Relaxed structures: ZrTiC2

Films of ZrTiC2 with (010) faces were cut to different thicknesses. Each has the bulk's composition, and bare surfaces. Indices refer to the conventional cell of the ordered crystal (Pmmn). On the hexagonal axes of the simpler crystal in which Ti and Zr aren't told apart, (010) is of the type {0001}. The in-plane lattice was held at the bulk's, and all atoms relaxed.

ZrTiC2 (Pmmn), relaxed in PBEsol (VASP):
{"group": "Pmmn", "origin": 2, "cell": {"a": 3.265, "b": 4.881, "c": 5.655}, "sites": [["C", "4e", 0.25, 0.5233, 0.7358], ["Ti", "2a", 0.25, 0.25, 0.4271], ["Zr", "2b", 0.25, 0.75, 0.0971]]}

The (010) surface of ZrTiC2 (Pmmn), 4.8 Å film, relaxed in PBEsol (VASP):
8
Lattice="5.6559 0 0 0 3.2654 0 0 0 17.5336" pbc="T T F"
C 5.453 1.633 6.99
Zr 3.389 1.633 7.534
Ti 0.693 0 7.638
C 5.388 1.633 8.652
C 2.521 0 8.882
Ti 1.561 1.633 9.895
Zr 4.52 0 9.999
C 2.456 0 10.544

The (010) surface of ZrTiC2 (Pmmn), 7.2 Å film, relaxed in PBEsol (VASP):
12
Lattice="5.6559 0 0 0 3.2654 0 0 0 19.944" pbc="T T F"
C 5.468 1.633 6.979
Zr 3.395 1.633 7.482
Ti 0.709 0 7.637
C 5.396 1.633 8.567
C 2.507 0 8.684
Zr 4.441 0 9.972
Ti 1.606 1.633 9.972
C 2.507 0 11.26
C 5.396 1.633 11.377
Ti 0.709 0 12.307
Zr 3.395 1.633 12.462
C 5.468 1.633 12.965

The (010) surface of ZrTiC2 (Pmmn), 9.6 Å film, relaxed in PBEsol (VASP):
16
Lattice="5.6559 0 0 0 3.2654 0 0 0 22.3545" pbc="T T F"
C 5.461 1.633 6.9
Zr 3.389 1.633 7.435
Ti 0.688 0 7.574
C 5.378 1.633 8.489
C 2.502 0 8.581
Zr 4.451 0 9.93
Ti 1.578 1.633 9.975
C 2.444 0 11.133
C 5.465 1.633 11.222
Ti 0.676 0 12.379
Zr 3.459 1.633 12.424
C 5.407 1.633 13.774
C 2.532 0 13.866
Ti 1.566 1.633 14.78
Zr 4.52 0 14.92
C 2.449 0 15.455
